Trigonal CuGaTi2S6 from first principles

This crystal was built from CuGaTi2O6 (R3; itself made from NiTiO3 by substitution) by replacing O by S.

We optimised the atoms and lattice with plane-wave PBEsol in VASP, keeping the symmetry. We then ran the hybrid HSE06 (VASP) and r2SCAN (VASP) on the result. For comparison we relaxed it with the machine-learned potential MACE-MPA-0.

Computing times, on virtual CPUs of a shared Intel Xeon server
Method | k-points | One run
PBEsol (VASP) | 5×5×5 | 2.7 min on 1 CPU
r2SCAN (VASP) | 5×5×5 | 9.7 min on 2 CPUs
HSE06 (VASP) | 3×3×3 | 4.8 min on 6 CPUs
MACE-MPA-0 | n/a | under 1 s on 1 CPU
One run is the wall time to compute the 10-atom cell from scratch, at fixed geometry with those k-points, plus any analysis of its bands, orbitals and charges, which differs between methods.

The formation energy's elemental references include the S8 molecule.

{"space_group": "R3 (No. 146, hexagonal axes)", "abc_angstrom": [6.012, 6.012, 16.482], "angles": [90, 90, 120], "sites": [["S", "9b", 0.3441, 0.0211, 0.0825], ["S", "9b", 0.3226, 0.3189, 0.2503], ["Ti", "3a", 0, 0, 0.8421], ["Ti", "3a", 0, 0, 0.1595], ["Cu", "3a", 0, 0, 0.651], ["Ga", "3a", 0, 0, 0.349]]}

Ti has 6 S at 2.37 to 2.45 Å; Ga has 6 S at 2.37 to 2.52 Å; Cu has 6 S at 2.34 to 2.50 Å.

At 0 K, MACE-MPA-0 finds it unstable against strain.

Band gap (eV): PBEsol gives 0.23, HSE06 gives 0.86, r2SCAN gives 0.41
Formation energy (eV/atom): PBEsol gives −0.939, MACE-MPA-0 gives −0.872
Volume per atom (Å³): PBEsol gives 17.20, MACE-MPA-0 gives 18.19
Harmonic-mean electron mass (m_e): r2SCAN gives 0.717